Relaxed structures: In2GaSb3

The amount of Pb in In2GaSb3 was varied, by putting it in place of one In atom (site 2 of 4) in cells of 24 and 12 atoms. In each cell the atoms and the lattice relaxed.

Pb substituting for In (site 2 of 4) in In2GaSb3 (Pm), 12.5% Pb, relaxed in PBE (VASP):
24
Lattice="0 -9.2429 0 8.024 -4.6215 -0.0108 -0.0152 4.6215 11.2918" pbc="T T T"
In 0.004 -4.621 0.002
Sb 7.822 -4.621 2.825
Sb 7.942 -9.243 2.864
Sb 4.152 -6.849 2.858
Sb 4.152 -2.394 2.858
Ga 6.722 -11.533 3.787
Ga 6.722 -6.952 3.787
Pb 2.637 0 3.787
In 2.628 -4.621 3.862
Sb 6.78 -6.923 6.503
Sb 6.78 -2.32 6.503
Sb 2.572 -4.621 6.718
Sb 2.563 0 6.759
In 5.371 -9.243 7.426
In 5.355 -4.621 7.46
Ga 1.302 -2.324 7.526
Ga 1.302 2.324 7.526
Sb 5.346 -4.621 10.318
Sb 1.309 -2.308 10.257
Sb 5.339 0 10.28
Sb 1.309 2.308 10.257
In 8.002 -9.243 11.252
In 3.993 -2.305 11.264
In 3.993 2.305 11.264

Pb substituting for In (site 2 of 4) in In2GaSb3 (Pm), 25% Pb, relaxed in PBE (VASP):
12
Lattice="0 -4.6129 0 -8.105 0 0.0201 0.0284 0 -11.3513" pbc="T T T"
Sb -3.773 -2.306 -8.521
Sb -0.203 0 -8.481
Ga -1.276 -2.306 -7.493
Pb -5.426 0 -7.528
Sb -1.23 -2.306 -4.783
Sb -5.51 0 -4.517
In -2.689 0 -3.878
Ga -6.778 -2.306 -3.721
Sb -6.766 -2.306 -0.984
Sb -2.681 0 -1.025
In -4.038 -2.306 -0.05
In -0.028 0 0
